Relaxed structures: Ga2PAs

One point defect at a time was put into Ga2PAs: As-on-P antisite; Ga vacancy (next to 1 As and 3 P). The perfect cell has 28 atoms. Its lattice was held, and the atoms relaxed.

A neutral As-on-P antisite in Ga2PAs (R3m), 28-atom cell, relaxed in PBEsol (VASP):
{"group": "R3", "cell": {"a": 10.376, "c": 19.223}, "sites": [["As", "3a", 0, 0, 0.3391], ["As", "3a", 0, 0, 0.8395], ["As", "9b", 0.0483, 0.2393, 0.0063], ["As", "9b", 0.1419, 0.7148, 0.3385], ["Ga", "3a", 0, 0, 0.2116], ["Ga", "3a", 0, 0, 0.7134], ["Ga", "9b", 0.0477, 0.2376, 0.3842], ["Ga", "9b", 0.0493, 0.2449, 0.8794], ["Ga", "9b", 0.1415, 0.7131, 0.2116], ["Ga", "9b", 0.1434, 0.7149, 0.7166], ["P", "9b", 0.046, 0.2363, 0.5065], ["P", "9b", 0.1433, 0.7131, 0.839]]}
